Relaxed structures: NbO2

Hydrostatic pressure was applied to NbO2. The atoms and the lattice relaxed at each pressure.

NbO2 (P42/mnm), unstable to distortion according to a learned potential, relaxed in PBE (VASP):
{"group": "P4_2/mnm", "cell": {"a": 5.001, "c": 2.944}, "sites": [["Nb", "2a", 0, 0, 0], ["O", "4f", 0.2103, 0.7897, 0.5]]}

NbO2 (P42/mnm), at 2 GPa, relaxed in r2SCAN (VASP):
{"group": "P4_2/mnm", "cell": {"a": 4.932, "c": 2.881}, "sites": [["Nb", "2a", 0, 0, 0], ["O", "4f", 0.2135, 0.7865, 0.5]]}

NbO2 (P42/mnm), at 2 GPa, relaxed in PBEsol (Quantum ESPRESSO):
{"group": "P4_2/mnm", "cell": {"a": 4.911, "c": 2.879}, "sites": [["Nb", "2a", 0, 0, 0], ["O", "4f", 0.2111, 0.7889, 0.5]]}

NbO2 (P42/mnm), at 2 GPa, relaxed in PBE (VASP):
{"group": "P4_2/mnm", "cell": {"a": 4.988, "c": 2.934}, "sites": [["Nb", "2a", 0, 0, 0], ["O", "4f", 0.2106, 0.7894, 0.5]]}

NbO2 (P42/mnm), at 2 GPa, relaxed in revPBE (SIESTA):
{"group": "P4_2/mnm", "cell": {"a": 4.97, "c": 2.922}, "sites": [["Nb", "2a", 0, 0, 0], ["O", "4f", 0.2107, 0.7893, 0.5]]}

NbO2 (P42/mnm), at 4 GPa, relaxed in r2SCAN (VASP):
{"group": "P4_2/mnm", "cell": {"a": 4.921, "c": 2.872}, "sites": [["Nb", "2a", 0, 0, 0], ["O", "4f", 0.2137, 0.7863, 0.5]]}

NbO2 (P42/mnm), at 4 GPa, relaxed in PBE (VASP):
{"group": "P4_2/mnm", "cell": {"a": 4.976, "c": 2.924}, "sites": [["Nb", "2a", 0, 0, 0], ["O", "4f", 0.2109, 0.7891, 0.5]]}

NbO2 (P42/mnm), at 4 GPa, relaxed in revPBE (SIESTA):
{"group": "P4_2/mnm", "cell": {"a": 4.958, "c": 2.913}, "sites": [["Nb", "2a", 0, 0, 0], ["O", "4f", 0.211, 0.789, 0.5]]}

NbO2 (P42/mnm), at 6 GPa, relaxed in PBE (VASP):
{"group": "P4_2/mnm", "cell": {"a": 4.964, "c": 2.915}, "sites": [["Nb", "2a", 0, 0, 0], ["O", "4f", 0.2112, 0.7888, 0.5]]}

NbO2 (P42/mnm), at 6 GPa, relaxed in revPBE (SIESTA):
{"group": "P4_2/mnm", "cell": {"a": 4.946, "c": 2.904}, "sites": [["Nb", "2a", 0, 0, 0], ["O", "4f", 0.2112, 0.7888, 0.5]]}

NbO2 (P42/mnm), at 8 GPa, relaxed in r2SCAN (VASP):
{"group": "P4_2/mnm", "cell": {"a": 4.901, "c": 2.855}, "sites": [["Nb", "2a", 0, 0, 0], ["O", "4f", 0.2142, 0.7858, 0.5]]}

NbO2 (P42/mnm), at 8 GPa, relaxed in PBEsol (Quantum ESPRESSO):
{"group": "P4_2/mnm", "cell": {"a": 4.879, "c": 2.854}, "sites": [["Nb", "2a", 0, 0, 0], ["O", "4f", 0.2118, 0.7882, 0.5]]}

NbO2 (P42/mnm), at 8 GPa, relaxed in PBE (VASP):
{"group": "P4_2/mnm", "cell": {"a": 4.953, "c": 2.907}, "sites": [["Nb", "2a", 0, 0, 0], ["O", "4f", 0.2114, 0.7886, 0.5]]}

NbO2 (P42/mnm), at 8 GPa, relaxed in revPBE (SIESTA):
{"group": "P4_2/mnm", "cell": {"a": 4.933, "c": 2.895}, "sites": [["Nb", "2a", 0, 0, 0], ["O", "4f", 0.2115, 0.7885, 0.5]]}
